Relaxed structures: PbSe

In PbSe, one Se atom in 16 was replaced by P, Cl or As. All runs used one cell of 32 atoms, in which the atoms and the lattice relaxed.

P substituting for Se in PbSe (Fm-3m), 1 in 16, relaxed in r2SCAN:
{"group": "Im-3m", "cell": {"a": 12.302}, "sites": [["P", "2a", 0, 0, 0], ["Pb", "8c", 0.25, 0.25, 0.25], ["Pb", "12d", 0, 0.25, 0.5], ["Pb", "12e", 0, 0, 0.2403], ["Se", "6b", 0, 0, 0.5], ["Se", "24h", 0, 0.25, 0.25]]}

P substituting for Se in PbSe (Fm-3m), 1 in 16, relaxed in PBE:
{"group": "Im-3m", "cell": {"a": 12.383}, "sites": [["P", "2a", 0, 0, 0], ["Pb", "8c", 0.25, 0.25, 0.25], ["Pb", "12d", 0, 0.25, 0.5], ["Pb", "12e", 0, 0, 0.2403], ["Se", "6b", 0, 0, 0.5], ["Se", "24h", 0, 0.25, 0.25]]}

Cl substituting for Se in PbSe (Fm-3m), 1 in 16, relaxed in r2SCAN:
{"group": "Im-3m", "cell": {"a": 12.369}, "sites": [["Cl", "2a", 0, 0, 0], ["Pb", "8c", 0.25, 0.25, 0.25], ["Pb", "12d", 0, 0.25, 0.5], ["Pb", "12e", 0, 0, 0.2575], ["Se", "6b", 0, 0, 0.5], ["Se", "24h", 0, 0.2497, 0.2497]]}

As substituting for Se in PbSe (Fm-3m), 1 in 16, relaxed in r2SCAN:
{"group": "Im-3m", "cell": {"a": 12.322}, "sites": [["As", "2a", 0, 0, 0], ["Pb", "8c", 0.25, 0.25, 0.25], ["Pb", "12d", 0, 0.25, 0.5], ["Pb", "12e", 0, 0, 0.2443], ["Se", "6b", 0, 0, 0.5], ["Se", "24h", 0, 0.2502, 0.2502]]}
